Computed properties of Hf8Ti4Os3Ru (I4/mmm)

Hf8Ti4Os3Ru was built from Hf2TaRu (P4/mmm) by replacing Ta by Ti, then replacing 75% of the Ru by Os in an ordered pattern.

Structure relaxed by r2SCAN in the program VASP. Relaxed separately: PBEsol (GPAW) and the machine-learned potential SevenNet-l3i5.

Computing times, on virtual CPUs of a shared Intel Xeon server
Method | k-points | One run
r2SCAN (VASP) | 5×5×5 | not given
PBEsol (GPAW) | 5×5×5 | 4.4 min on 8 CPUs
SevenNet-l3i5 | n/a | under 1 s on 1 CPU
One run is the wall time to compute the 16-atom cell from scratch, at fixed geometry with those k-points, plus any analysis of its bands, orbitals and charges, which differs between methods.

A machine-learned potential finds that this structure, once disturbed, distorts and gains at least 6 meV per atom. The density of states is a broadened average over interpolated bands, and can be 20% or more from the value at the Fermi level itself. The k-mesh alone can make changes of about 3% in the density of states, so its trend here is hardly resolved.

Method | Formation energy (eV/atom) | Volume per atom (Å³) | Bulk modulus (GPa) | Density of states within 0.4 eV of E_F (states/eV per atom)
r2SCAN | −0.358 | 18.38 | n/a | 1.04
PBEsol | −0.275 | 17.93 | n/a | 1.14
SevenNet-l3i5 | −0.371 | 18.38 | 137 | n/a

It has no band gap in r2SCAN, and the states at the Fermi level are mainly Ti d and Hf d.

At 0 K, SevenNet-l3i5 finds no imaginary vibration in a supercell of 64 atoms.

The crystal is tetragonal (I4/mmm). Its primitive cell in extended XYZ format, in Å:
16
Lattice="0 -6.4454 0 6.4454 0 0 -3.2227 -3.2227 7.0784" pbc="T T T"
Os -1.611 -1.611 3.539
Os 1.611 -1.611 3.539
Os 1.611 -4.834 3.539
Ru -1.611 -4.834 3.539
Hf -0.001 -6.445 1.924
Hf 3.223 -6.445 1.924
Hf -0.001 -3.223 1.924
Hf 3.223 -3.223 1.924
Hf -0.001 -6.445 5.154
Hf 3.223 -6.445 5.154
Hf -0.001 -3.223 5.154
Hf 3.223 -3.223 5.154
Ti 4.834 -1.611 0
Ti 1.611 -1.611 0.012
Ti 1.611 -8.057 7.066
Ti 1.611 -4.834 0